Relaxed structures: MgZnSe2

Biaxial strain was applied to MgZnSe2 in the (10-10) plane. Positive strain is tensile. Indices refer to the conventional cell of the ordered crystal (R-3m). On the cubic axes of the simpler crystal in which Mg and Zn aren't told apart, (10-10) is of the type {211}. The atoms and the rest of the lattice relaxed, so that the only stress is the imposed one.

MgZnSe2 (R-3m), relaxed in SCAN+rVV10 (VASP):
{"group": "R-3m", "cell": {"a": 3.801, "c": 18.598}, "sites": [["Mg", "3b", 0, 0, 0.5], ["Se", "6c", 0, 0, 0.2527], ["Zn", "3a", 0, 0, 0]]}

MgZnSe2 (R-3m), relaxed in LDA (SIESTA):
{"group": "R-3m", "cell": {"a": 3.78, "c": 18.536}, "sites": [["Mg", "3b", 0, 0, 0.5], ["Se", "6c", 0, 0, 0.2535], ["Zn", "3a", 0, 0, 0]]}

MgZnSe2 (R-3m), -1.2% biaxial strain in the (10-10) plane, relaxed in r2SCAN (VASP):
{"group": "C2/m", "cell": {"a": 6.675, "b": 3.771, "c": 6.555, "beta": 110.24}, "sites": [["Mg", "2d", 0, 0.5, 0.5], ["Se", "4i", 0.2424, 0.5, 0.2425], ["Zn", "2a", 0, 0, 0]]}

MgZnSe2 (R-3m), -1.2% biaxial strain in the (10-10) plane, relaxed in PBEsol (Quantum ESPRESSO):
{"group": "C2/m", "cell": {"a": 6.635, "b": 3.746, "c": 6.516, "beta": 110.09}, "sites": [["Mg", "2d", 0, 0.5, 0.5], ["Se", "4i", 0.2414, 0.5, 0.2399], ["Zn", "2a", 0, 0, 0]]}

MgZnSe2 (R-3m), -1.2% biaxial strain in the (10-10) plane, relaxed in SCAN+rVV10 (VASP):
{"group": "C2/m", "cell": {"a": 6.644, "b": 3.756, "c": 6.526, "beta": 110.23}, "sites": [["Mg", "2d", 0, 0.5, 0.5], ["Se", "4i", 0.242, 0.5, 0.2422], ["Zn", "2a", 0, 0, 0]]}

MgZnSe2 (R-3m), -1.2% biaxial strain in the (10-10) plane, relaxed in LDA (SIESTA):
{"group": "C2/m", "cell": {"a": 6.603, "b": 3.735, "c": 6.488, "beta": 109.82}, "sites": [["Mg", "2d", 0, 0.5, 0.5], ["Se", "4i", 0.2442, 0.5, 0.24], ["Zn", "2a", 0, 0, 0]]}

MgZnSe2 (R-3m), -2.4% biaxial strain in the (10-10) plane, relaxed in r2SCAN (VASP):
{"group": "C2/m", "cell": {"a": 6.744, "b": 3.725, "c": 6.502, "beta": 110.88}, "sites": [["Mg", "2d", 0, 0.5, 0.5], ["Se", "4i", 0.239, 0.5, 0.2431], ["Zn", "2a", 0, 0, 0]]}

MgZnSe2 (R-3m), -2.4% biaxial strain in the (10-10) plane, relaxed in PBEsol (Quantum ESPRESSO):
{"group": "C2/m", "cell": {"a": 6.706, "b": 3.701, "c": 6.457, "beta": 110.59}, "sites": [["Mg", "2d", 0, 0.5, 0.5], ["Se", "4i", 0.2382, 0.5, 0.2405], ["Zn", "2a", 0, 0, 0]]}

MgZnSe2 (R-3m), -2.4% biaxial strain in the (10-10) plane, relaxed in SCAN+rVV10 (VASP):
{"group": "C2/m", "cell": {"a": 6.723, "b": 3.71, "c": 6.477, "beta": 110.95}, "sites": [["Mg", "2d", 0, 0.5, 0.5], ["Se", "4i", 0.2382, 0.5, 0.2428], ["Zn", "2a", 0, 0, 0]]}

MgZnSe2 (R-3m), -2.4% biaxial strain in the (10-10) plane, relaxed in LDA (SIESTA):
{"group": "C2/m", "cell": {"a": 6.665, "b": 3.689, "c": 6.425, "beta": 110.2}, "sites": [["Mg", "2d", 0, 0.5, 0.5], ["Se", "4i", 0.2416, 0.5, 0.2405], ["Zn", "2a", 0, 0, 0]]}

MgZnSe2 (R-3m), -3.6% biaxial strain in the (10-10) plane, relaxed in r2SCAN (VASP):
{"group": "C2/m", "cell": {"a": 6.815, "b": 3.679, "c": 6.446, "beta": 111.42}, "sites": [["Mg", "2d", 0, 0.5, 0.5], ["Se", "4i", 0.2366, 0.5, 0.2438], ["Zn", "2a", 0, 0, 0]]}

MgZnSe2 (R-3m), -3.6% biaxial strain in the (10-10) plane, relaxed in PBEsol (Quantum ESPRESSO):
{"group": "C2/m", "cell": {"a": 6.781, "b": 3.655, "c": 6.397, "beta": 111.05}, "sites": [["Mg", "2d", 0, 0.5, 0.5], ["Se", "4i", 0.2357, 0.5, 0.2413], ["Zn", "2a", 0, 0, 0]]}

MgZnSe2 (R-3m), -3.6% biaxial strain in the (10-10) plane, relaxed in SCAN+rVV10 (VASP):
{"group": "C2/m", "cell": {"a": 6.79, "b": 3.665, "c": 6.421, "beta": 111.48}, "sites": [["Mg", "2d", 0, 0.5, 0.5], ["Se", "4i", 0.2363, 0.5, 0.2435], ["Zn", "2a", 0, 0, 0]]}

MgZnSe2 (R-3m), -3.6% biaxial strain in the (10-10) plane, relaxed in LDA (SIESTA):
{"group": "C2/m", "cell": {"a": 6.726, "b": 3.644, "c": 6.359, "beta": 110.51}, "sites": [["Mg", "2d", 0, 0.5, 0.5], ["Se", "4i", 0.2402, 0.5, 0.241], ["Zn", "2a", 0, 0, 0]]}

MgZnSe2 (R-3m), -3.6% biaxial strain in the (10-10) plane, other dimensions held, relaxed in r2SCAN (VASP):
{"group": "C2/m", "cell": {"a": 6.61, "b": 3.679, "c": 6.392, "beta": 110.16}, "sites": [["Mg", "2d", 0, 0.5, 0.5], ["Se", "4i", 0.2439, 0.5, 0.2432], ["Zn", "2a", 0, 0, 0]]}

MgZnSe2 (R-3m), -3.6% biaxial strain in the (10-10) plane, other dimensions held, relaxed in PBEsol (Quantum ESPRESSO):
{"group": "C2/m", "cell": {"a": 6.568, "b": 3.655, "c": 6.359, "beta": 110.14}, "sites": [["Mg", "2d", 0, 0.5, 0.5], ["Se", "4i", 0.2429, 0.5, 0.2408], ["Zn", "2a", 0, 0, 0]]}

MgZnSe2 (R-3m), -3.6% biaxial strain in the (10-10) plane, other dimensions held, relaxed in SCAN+rVV10 (VASP):
{"group": "C2/m", "cell": {"a": 6.585, "b": 3.665, "c": 6.365, "beta": 110.17}, "sites": [["Mg", "2d", 0, 0.5, 0.5], ["Se", "4i", 0.2433, 0.5, 0.2428], ["Zn", "2a", 0, 0, 0]]}

MgZnSe2 (R-3m), -3.6% biaxial strain in the (10-10) plane, other dimensions held, relaxed in LDA (SIESTA):
{"group": "C2/m", "cell": {"a": 6.547, "b": 3.644, "c": 6.343, "beta": 110.12}, "sites": [["Mg", "2d", 0, 0.5, 0.5], ["Se", "4i", 0.2439, 0.5, 0.2411], ["Zn", "2a", 0, 0, 0]]}
